Relaxed structures: EuHgGeSe4

In EuHgGeSe4, one Ge atom in 4 was replaced by Al or Ga. All runs used one cell of 28 atoms, in which the atoms and the lattice relaxed.

EuHgGeSe4 (Ama2), spin-polarized, relaxed in PBEsol:
{"group": "Ama2", "cell": {"a": 10.581, "b": 10.416, "c": 6.633}, "sites": [["Eu", "4a", 0, 0, 0.0003], ["Ge", "4b", 0.25, 0.2169, 0.5141], ["Hg", "4b", 0.25, 0.3302, 0.0562], ["Se", "4b", 0.25, 0.0625, 0.7749], ["Se", "4b", 0.25, 0.4188, 0.6936], ["Se", "8c", 0.0679, 0.2293, 0.2994]]}

EuHgGeSe4 (Ama2), spin-polarized, relaxed in r2SCAN:
{"group": "Ama2", "cell": {"a": 10.77, "b": 10.691, "c": 6.723}, "sites": [["Eu", "4a", 0, 0, 0.002], ["Ge", "4b", 0.25, 0.2174, 0.5156], ["Hg", "4b", 0.25, 0.3323, 0.0568], ["Se", "4b", 0.25, 0.0637, 0.7639], ["Se", "4b", 0.25, 0.4119, 0.6948], ["Se", "8c", 0.0738, 0.2296, 0.3024]]}

Al substituting for Ge in EuHgGeSe4 (Ama2), 1 in 4, spin-polarized, relaxed in PBEsol:
28
Lattice="0 -0.0244 6.6209 0 -10.4106 0.0389 10.5443 0 0" pbc="T T T"
Se 0.715 -7.61 1.321
Se 4.557 -7.61 1.321
Se 6.006 -2.804 1.388
Se 9.81 -2.804 1.388
Se 7.908 -9.737 1.515
Se 2.636 -0.722 1.511
Se 2.636 -4.399 1.999
Se 7.908 -6.046 2.071
Hg 2.636 -8.739 2.895
Hg 7.908 -1.72 2.974
Ge 7.908 -8.151 3.25
Eu 0.037 -5.189 3.33
Eu 5.235 -5.189 3.33
Al 2.636 -2.325 3.254
Se 5.996 -8.033 4.676
Se 9.821 -8.033 4.676
Se 0.691 -2.417 4.656
Se 4.581 -2.417 4.656
Se 2.636 -5.888 4.804
Se 7.908 -4.551 4.831
Se 2.636 -9.576 5.316
Se 7.908 -0.85 5.384
Hg 7.908 -6.947 6.274
Hg 2.636 -3.388 6.262
Ge 2.636 -7.487 6.523
Ge 7.908 -2.958 6.562
Eu 0.059 -0.076 6.619
Eu 5.213 -0.076 6.619

Al substituting for Ge in EuHgGeSe4 (Ama2), 1 in 4, spin-polarized, relaxed in r2SCAN:
28
Lattice="0 -0.0291 6.7137 0 -10.6407 0.046 10.7 0 0" pbc="T T T"
Se 0.775 -7.778 1.323
Se 4.575 -7.778 1.323
Se 6.144 -2.865 1.385
Se 9.906 -2.865 1.385
Se 8.025 -9.958 1.616
Se 2.675 -0.725 1.583
Se 2.675 -4.428 2.027
Se 8.025 -6.242 2.094
Hg 2.675 -8.948 2.937
Hg 8.025 -1.768 3.025
Ge 8.025 -8.329 3.289
Al 2.675 -2.363 3.29
Eu 0.047 -5.297 3.372
Eu 5.303 -5.297 3.372
Se 6.133 -8.208 4.721
Se 9.916 -8.208 4.721
Se 0.753 -2.475 4.714
Se 4.597 -2.475 4.714
Se 2.675 -6.027 4.943
Se 8.025 -4.658 4.975
Se 2.675 -9.726 5.39
Se 8.025 -0.935 5.454
Hg 8.025 -7.117 6.374
Hg 2.675 -3.473 6.358
Ge 2.675 -7.657 6.611
Ge 8.025 -3.025 6.647
Eu 0.071 -0.091 6.695
Eu 5.279 -0.091 6.695

Ga substituting for Ge in EuHgGeSe4 (Ama2), 1 in 4, spin-polarized, relaxed in PBEsol:
28
Lattice="0 -0.0268 6.6291 0 -10.4079 0.0428 10.5442 0 0" pbc="T T T"
Se 0.716 -7.606 1.325
Se 4.556 -7.606 1.325
Se 6.004 -2.8 1.385
Se 9.813 -2.8 1.385
Se 7.908 -9.733 1.523
Se 2.636 -0.71 1.487
Se 2.636 -4.413 2.008
Se 7.908 -6.041 2.076
Hg 2.636 -8.745 2.903
Hg 7.908 -1.722 2.976
Ga 2.636 -2.306 3.246
Ge 7.908 -8.146 3.257
Eu 0.038 -5.183 3.339
Eu 5.234 -5.183 3.339
Se 5.996 -8.028 4.683
Se 9.82 -8.028 4.683
Se 0.696 -2.429 4.685
Se 4.576 -2.429 4.685
Se 2.636 -5.899 4.806
Se 7.908 -4.551 4.841
Se 2.636 -9.581 5.332
Se 7.908 -0.851 5.387
Hg 7.908 -6.948 6.288
Hg 2.636 -3.416 6.281
Ge 2.636 -7.489 6.535
Ge 7.908 -2.957 6.571
Eu 0.052 -0.071 6.621
Eu 5.22 -0.071 6.621

Ga substituting for Ge in EuHgGeSe4 (Ama2), 1 in 4, spin-polarized, relaxed in r2SCAN:
28
Lattice="0 -0.0315 6.7216 0 -10.6395 0.0499 10.699 0 0" pbc="T T T"
Se 0.776 -7.777 1.324
Se 4.574 -7.777 1.324
Se 6.141 -2.861 1.385
Se 9.907 -2.861 1.385
Se 8.024 -9.955 1.624
Se 2.675 -0.715 1.561
Se 2.675 -4.445 2.032
Se 8.024 -6.239 2.099
Hg 2.675 -8.954 2.942
Hg 8.024 -1.767 3.027
Ge 8.024 -8.326 3.296
Ga 2.675 -2.349 3.285
Eu 0.048 -5.295 3.38
Eu 5.301 -5.295 3.38
Se 6.133 -8.205 4.728
Se 9.915 -8.205 4.728
Se 0.753 -2.488 4.742
Se 4.597 -2.488 4.742
Se 2.675 -6.036 4.946
Se 8.024 -4.658 4.986
Se 2.675 -9.734 5.4
Se 8.024 -0.937 5.458
Hg 8.024 -7.117 6.386
Hg 2.675 -3.489 6.379
Ge 2.675 -7.661 6.619
Ge 8.024 -3.025 6.657
Eu 0.064 -0.086 6.698
Eu 5.285 -0.086 6.698
